Relaxed structures: Hf2ZrTiO8

One point defect at a time was put into Hf2ZrTiO8: Ti vacancy; Hf-on-Ti antisite. The perfect cell has 48 atoms. Its lattice was held, and the atoms relaxed.

Hf2ZrTiO8 (I-4), relaxed in r2SCAN:
{"group": "I-4", "cell": {"a": 5.023, "c": 10.42}, "sites": [["Hf", "2a", 0, 0, 0], ["Hf", "2c", 0, 0.5, 0.25], ["O", "8g", 0.206, 0.7083, 0.093], ["O", "8g", 0.2232, 0.7238, 0.8413], ["Ti", "2d", 0, 0.5, 0.75], ["Zr", "2b", 0, 0, 0.5]]}

A neutral Ti vacancy in Hf2ZrTiO8 (I-4), 48-atom cell, spin-polarized, relaxed in r2SCAN:
{"group": "I-4", "cell": {"a": 7.103, "c": 20.841}, "sites": [["Hf", "4e", 0, 0, 0.254], ["Hf", "4f", 0, 0.5, 0.0009], ["Hf", "8g", 0.2467, 0.2506, 0.6247], ["O", "8g", 0, 0.2231, 0.046], ["O", "8g", 0.0003, 0.7943, 0.6708], ["O", "8g", 0.0008, 0.2233, 0.5457], ["O", "8g", 0.0009, 0.7216, 0.2964], ["O", "8g", 0.0009, 0.7074, 0.4217], ["O", "8g", 0.0012, 0.7073, 0.9226], ["O", "8g", 0.0024, 0.2043, 0.1718], ["O", "8g", 0.0039, 0.7421, 0.8002], ["Ti", "2a", 0, 0, 0], ["Ti", "2b", 0, 0, 0.5], ["Ti", "2c", 0, 0.5, 0.25], ["Zr", "8g", 0.2483, 0.2506, 0.8754]]}

A neutral Ti vacancy in Hf2ZrTiO8 (I-4), 48-atom cell, spin-polarized, relaxed in PBEsol:
{"group": "I-4", "cell": {"a": 7.082, "c": 20.714}, "sites": [["Hf", "4e", 0, 0, 0.2525], ["Hf", "4f", 0, 0.5, 0.0026], ["Hf", "8g", 0.2434, 0.2523, 0.6245], ["O", "8g", 0.0001, 0.7788, 0.0476], ["O", "8g", 0.0001, 0.2919, 0.4218], ["O", "8g", 0.0005, 0.2767, 0.2966], ["O", "8g", 0.0007, 0.2225, 0.5466], ["O", "8g", 0.0013, 0.7065, 0.9253], ["O", "8g", 0.0025, 0.7901, 0.6721], ["O", "8g", 0.0046, 0.2146, 0.173], ["O", "8g", 0.0076, 0.7494, 0.804], ["Ti", "2a", 0, 0, 0], ["Ti", "2b", 0, 0, 0.5], ["Ti", "2c", 0, 0.5, 0.25], ["Zr", "8g", 0.244, 0.2499, 0.8755]]}

A neutral Hf-on-Ti antisite in Hf2ZrTiO8 (I-4), 48-atom cell, relaxed in r2SCAN:
{"group": "I-4", "cell": {"a": 7.103, "c": 20.841}, "sites": [["Hf", "2d", 0, 0.5, 0.75], ["Hf", "4e", 0, 0, 0.2483], ["Hf", "4f", 0, 0.5, 0.0004], ["Hf", "8g", 0.2485, 0.7503, 0.8755], ["O", "8g", 0.0002, 0.7389, 0.7995], ["O", "8g", 0.0004, 0.2227, 0.0461], ["O", "8g", 0.0004, 0.2719, 0.295], ["O", "8g", 0.0007, 0.7072, 0.9229], ["O", "8g", 0.0008, 0.2225, 0.5462], ["O", "8g", 0.0013, 0.2194, 0.1711], ["O", "8g", 0.0013, 0.7079, 0.4217], ["O", "8g", 0.0014, 0.2217, 0.6738], ["Ti", "2a", 0, 0, 0], ["Ti", "2b", 0, 0, 0.5], ["Ti", "2c", 0, 0.5, 0.25], ["Zr", "8g", 0.249, 0.7505, 0.1247]]}

A neutral Hf-on-Ti antisite in Hf2ZrTiO8 (I-4), 48-atom cell, relaxed in PBEsol:
{"group": "I-4", "cell": {"a": 7.082, "c": 20.714}, "sites": [["Hf", "2d", 0, 0.5, 0.75], ["Hf", "4e", 0, 0, 0.2483], ["Hf", "4f", 0, 0.5, 0.0004], ["Hf", "8g", 0.2486, 0.7504, 0.8755], ["O", "8g", 0.0002, 0.7283, 0.2956], ["O", "8g", 0.0004, 0.7079, 0.9235], ["O", "8g", 0.0005, 0.7391, 0.8003], ["O", "8g", 0.0007, 0.2226, 0.0468], ["O", "8g", 0.0008, 0.2208, 0.1719], ["O", "8g", 0.0008, 0.7084, 0.4223], ["O", "8g", 0.0009, 0.2228, 0.6744], ["O", "8g", 0.001, 0.2224, 0.5469], ["Ti", "2a", 0, 0, 0], ["Ti", "2b", 0, 0, 0.5], ["Ti", "2c", 0, 0.5, 0.25], ["Zr", "8g", 0.249, 0.7506, 0.1247]]}
